Relaxed structures: ZrPd5In4

Films of ZrPd5In4 with (101) faces were cut to different thicknesses. Each has the bulk's composition, and bare surfaces. Indices refer to the conventional cell of the ordered crystal (P4/mmm). On the cubic axes of the simpler crystal in which Zr and In aren't told apart, (101) is of the type {510}. The in-plane lattice was held at the bulk's, and all atoms relaxed.

ZrPd5In4 (P4/mmm), relaxed in PBEsol:
{"group": "P4/mmm", "cell": {"a": 3.331, "c": 15.754}, "sites": [["In", "2g", 0, 0, 0.2008], ["In", "2g", 0, 0, 0.4004], ["Pd", "1d", 0.5, 0.5, 0.5], ["Pd", "2h", 0.5, 0.5, 0.0949], ["Pd", "2h", 0.5, 0.5, 0.3023], ["Zr", "1a", 0, 0, 0]]}

The (101) surface of ZrPd5In4 (P4/mmm), 6.5 Å film, relaxed in PBEsol:
20
Lattice="16.102 0 0 0 3.3307 0 0 0 18.899" pbc="T T F"
Pd 1.045 1.665 6.679
In 9.216 0 6.833
In 12.387 0 7.139
Pd 3.966 1.665 7.235
Zr 15.337 0 7.685
Pd 7.6 1.665 8.18
In 2.299 0 8.463
Pd 10.61 1.665 8.54
In 5.465 0 8.698
Pd 13.702 1.665 9.252
Pd 0.332 1.665 9.647
In 8.569 0 10.201
In 11.736 0 10.436
Pd 3.425 1.665 10.359
Pd 6.435 1.665 10.719
Zr 14.8 0 11.214
Pd 10.069 1.665 11.664
In 1.648 0 11.76
In 4.818 0 12.066
Pd 12.99 1.665 12.22

The (101) surface of ZrPd5In4 (P4/mmm), 9.8 Å film, relaxed in PBEsol:
30
Lattice="16.102 0 0 0 3.3307 0 0 0 22.1578" pbc="T T F"
Pd 0.979 1.665 6.63
In 9.313 0 6.821
In 12.216 0 7.13
Pd 4.135 1.665 7.386
Zr 15.223 0 7.58
Pd 7.562 1.665 8.101
In 2.282 0 8.352
In 5.566 0 8.942
Pd 10.586 1.665 8.894
Pd 13.522 1.665 9.166
Pd 0.205 1.665 9.524
In 8.625 0 9.986
Pd 3.673 1.665 10.261
In 11.718 0 10.746
Zr 14.724 0 11.079
Pd 6.673 1.665 11.079
In 1.627 0 11.412
Pd 9.673 1.665 11.897
In 4.721 0 12.172
Pd 13.141 1.665 12.634
Pd 15.925 1.665 12.991
In 7.78 0 13.216
Pd 2.76 1.665 13.264
In 11.064 0 13.806
Pd 5.784 1.665 14.057
Zr 14.224 0 14.578
Pd 9.211 1.665 14.772
In 1.129 0 15.027
In 4.033 0 15.337
Pd 12.367 1.665 15.528

The (101) surface of ZrPd5In4 (P4/mmm), 9.8 Å film, relaxed in r2SCAN:
30
Lattice="16.2609 0 0 0 3.3479 0 0 0 22.1578" pbc="T T F"
Pd 0.944 1.674 6.574
In 9.413 0 6.815
In 12.326 0 7.098
Pd 4.185 1.674 7.365
Zr 15.354 0 7.564
Pd 7.644 1.674 8.09
In 2.295 0 8.291
In 5.628 0 8.924
Pd 10.698 1.674 8.901
Pd 13.655 1.674 9.157
Pd 0.207 1.674 9.519
In 8.714 0 9.988
Pd 3.714 1.674 10.241
In 11.824 0 10.763
Zr 14.869 0 11.079
Pd 6.739 1.674 11.079
In 1.654 0 11.395
Pd 9.764 1.674 11.917
In 4.764 0 12.169
Pd 13.27 1.674 12.639
Pd 16.084 1.674 13.001
In 7.85 0 13.234
Pd 2.779 1.674 13.256
In 11.182 0 13.867
Pd 5.833 1.674 14.067
Zr 14.385 0 14.594
Pd 9.293 1.674 14.793
In 1.151 0 15.059
In 4.065 0 15.343
Pd 12.534 1.674 15.584

The (101) surface of ZrPd5In4 (P4/mmm), 13.0 Å film, relaxed in PBEsol:
40
Lattice="16.102 0 0 0 3.3307 0 0 0 25.4165" pbc="T T F"
Pd 1.063 1.665 6.698
In 9.208 0 6.803
In 12.208 0 7.059
Zr 15.264 0 7.541
Pd 4.129 1.665 7.509
Pd 7.496 1.665 8.14
In 2.294 0 8.485
Pd 10.537 1.665 8.75
In 5.53 0 9.072
Pd 13.508 1.665 9.064
Pd 0.185 1.665 9.552
In 8.648 0 10.002
Pd 3.652 1.665 10.465
In 11.67 0 10.598
Zr 14.649 0 10.992
Pd 6.681 1.665 11.106
In 1.614 0 11.509
Pd 9.804 1.665 11.991
In 4.799 0 12.333
Pd 12.951 1.665 12.524
Pd 15.808 1.665 12.892
In 7.857 0 13.083
Pd 2.852 1.665 13.426
In 11.042 0 13.908
Pd 5.976 1.665 14.31
Zr 14.109 0 14.425
In 0.987 0 14.818
Pd 9.004 1.665 14.951
In 4.008 0 15.415
Pd 12.471 1.665 15.865
In 7.127 0 16.344
Pd 15.25 1.665 16.352
Pd 2.12 1.665 16.667
In 10.362 0 16.931
Pd 5.161 1.665 17.276
Zr 13.494 0 17.875
Pd 8.528 1.665 17.907
In 0.449 0 18.357
In 3.448 0 18.614
Pd 11.593 1.665 18.718

The (101) surface of ZrPd5In4 (P4/mmm), 13.0 Å film, relaxed in r2SCAN:
40
Lattice="16.2609 0 0 0 3.3479 0 0 0 25.4165" pbc="T T F"
Pd 1.036 1.674 6.64
In 9.307 0 6.778
In 12.313 0 7.04
Zr 15.401 0 7.518
Pd 4.181 1.674 7.486
Pd 7.567 1.674 8.099
In 2.314 0 8.425
Pd 10.631 1.674 8.754
Pd 13.648 1.674 9.045
In 5.59 0 9.053
Pd 0.195 1.674 9.546
In 8.722 0 9.981
Pd 3.692 1.674 10.448
In 11.78 0 10.593
Zr 14.798 0 10.984
Pd 6.751 1.674 11.103
In 1.646 0 11.497
Pd 9.886 1.674 11.982
In 4.847 0 12.324
Pd 13.073 1.674 12.526
Pd 15.97 1.674 12.89
In 7.934 0 13.093
Pd 2.895 1.674 13.435
In 11.136 0 13.92
Pd 6.031 1.674 14.314
Zr 14.244 0 14.432
In 1.001 0 14.824
Pd 9.09 1.674 14.969
In 4.059 0 15.435
Pd 12.586 1.674 15.871
In 7.192 0 16.364
Pd 15.394 1.674 16.372
Pd 2.151 1.674 16.662
In 10.468 0 16.991
Pd 5.215 1.674 17.317
Zr 13.641 0 17.899
Pd 8.601 1.674 17.931
In 0.469 0 18.376
In 3.474 0 18.639
Pd 11.745 1.674 18.776
